Crystal record: CeLaFe2Ge2 (P4mm)

CeLaFe2Ge2 was built from CeLaFe2Si2 (P4mm; itself made from CeFeSi by substitution) by replacing Si by Ge.

We optimised the atoms and lattice with plane-wave PBEsol in VASP, keeping the symmetry. We then ran MS2 (VASP) on the result. For comparison we relaxed it with the machine-learned potential PET-OMat-S.

Computing times, on virtual CPUs of a shared server
Method | k-points | One run
PBEsol (VASP) | 10×10×6 | 3.2 min on 4 CPUs
MS2 (VASP) | 10×10×6 | 10 min on 2 CPUs
PET-OMat-S | n/a | under 1 s on 1 CPU
One run is the wall time to compute the 6-atom cell from scratch, at fixed geometry with those k-points, plus any analysis of its bands, orbitals and charges, which differs between methods.

The density of states is a broadened average over interpolated bands, and can be 20% or more from the value at the Fermi level itself. The orbitals' densities at the program's own Fermi level add up to more than the PBEsol density of states. Two such values in three are over 10% too low, and some by half. The properties listed below are for a state with no moment on Fe.

Property | PBEsol | PET-OMat-S | MS2
Formation energy (eV/atom) | −0.546 | −0.502 | n/a
Volume per atom (Å³) | 19.09 | 20.15 | n/a
Bulk modulus (GPa) | n/a | 62 | n/a
Density of states at E_F (states/eV per atom) | 0.86 | n/a | 0.73

It has no band gap in PBEsol, and the states at the Fermi level are mainly Ce f and Fe d. PBEsol in the program GPAW has no result, as it didn't converge within the allowed steps. PW91 in the program GPAW has no result, as it didn't converge within the allowed steps.

At 0 K, PET-OMat-S finds no imaginary vibration in a supercell of 48 atoms.

The crystal is tetragonal (P4mm). Its primitive cell in POSCAR format:
CeLaFe2Ge2
1.0
0 2.906 -2.906
0 -2.906 -2.906
-6.7817 0 0
Ge Fe La Ce
2 2 1 1
Direct
0 0 0.1792
0.5 0.5 0.8118
0 0.5 0.9903
0.5 0 0.9903
0.5 0.5 0.3183
0 0 0.7101